Computed properties of Mg8Ga2SnPb (I4/mmm)

Mg8Ga2SnPb was derived from Mg4GaSn (P4/mmm) by replacing 50% of the Sn by Pb in an ordered pattern.

VASP relaxed the cell in r2SCAN, with PBE PAW potentials (Mg, Ga_d, Sn_d, Pb_d), a 450 eV cutoff, Gaussian smearing of 0.1 eV. A copy was also relaxed with PBEsol (VASP), the machine-learned potential PET-OMat-S and MS-PBEl (VASP).

Computing times, on virtual CPUs of a shared Intel Xeon server
Method | k-points | One run
r2SCAN (VASP) | 5×5×5 | 4.1 min on 1 CPU
PBEsol (VASP) | 5×5×5 | 1.9 min on 1 CPU
MS-PBEl (VASP) | 5×5×5 | 3.2 min on 2 CPUs
r2SCAN+D3(BJ) (VASP) | 5×5×5 | 4.1 min on 2 CPUs
HSE06 (VASP) | 6×6×6 | 19 min on 16 CPUs
PET-OMat-S | n/a | under 1 s on 1 CPU
One run is the wall time to compute the 12-atom cell from scratch, at fixed geometry with those k-points, plus any analysis of its bands, orbitals and charges, which differs between methods. HSE06 (VASP) takes its exact exchange from every second k-point along each axis.

MS-PBEl is a meta-GGA “made simple”, meant for molecules on metals. The density of states is a broadened average over interpolated bands, and can be 20% or more from the value at the Fermi level itself.

Property | r2SCAN | PBEsol | PET-OMat-S | MS-PBEl
Formation energy (eV/atom) | −0.158 | −0.112 | −0.093 | −0.104
Volume per atom (Å³) | 24.16 | 24.11 | 24.90 | 24.88
Bulk modulus (GPa) | 45 | 43 | 41 | n/a
Density of states within 0.4 eV of E_F (states/eV per atom) | 0.33 | 0.34 | n/a | 0.34
Shear modulus (GPa) | 28 | 25 | 20 | n/a
Debye temperature from elasticity (K) | 311 | 293 | 268 | n/a

It has no band gap in r2SCAN. It has none in HSE06 either.

At 0 K, PBEsol finds no imaginary vibration at the zone centre.

The crystal is tetragonal (I4/mmm). Its primitive cell in extended XYZ format, in Å:
12
Lattice="-4.6527 4.6527 0 -4.6527 -4.6527 0 4.6527 0 6.6957" pbc="T T T"
Mg -4.665 -2.326 1.571
Mg -4.64 2.326 1.571
Mg -0.012 2.326 5.125
Mg 0.012 -2.326 5.125
Mg -6.979 -0.012 1.571
Mg -2.326 0.012 1.571
Mg 2.326 -0.012 5.125
Mg -2.326 0.012 5.125
Ga 0 0 0
Ga -4.653 0 0
Pb -2.326 -2.326 3.348
Sn -2.326 2.326 3.348